Relaxed structures: Pb2ZrTiO6

In Pb2ZrTiO6, every Pb atom was replaced by Sr or Ba. Each began in the structure of Pb2ZrTiO6, and the atoms and the lattice relaxed within its symmetry.

Ba2ZrTiO6 (P4mm), held on the lattice of Pb2ZrTiO6, relaxed in PBE (VASP):
{"group": "P4mm", "cell": {"a": 4.002, "c": 8.911}, "sites": [["Ba", "1a", 0, 0, 0.0525], ["Ba", "1a", 0, 0, 0.5248], ["O", "1b", 0.5, 0.5, 0.0155], ["O", "1b", 0.5, 0.5, 0.4917], ["O", "2c", 0, 0.5, 0.2659], ["O", "2c", 0, 0.5, 0.7468], ["Ti", "1b", 0.5, 0.5, 0.2897], ["Zr", "1b", 0.5, 0.5, 0.7908]]}
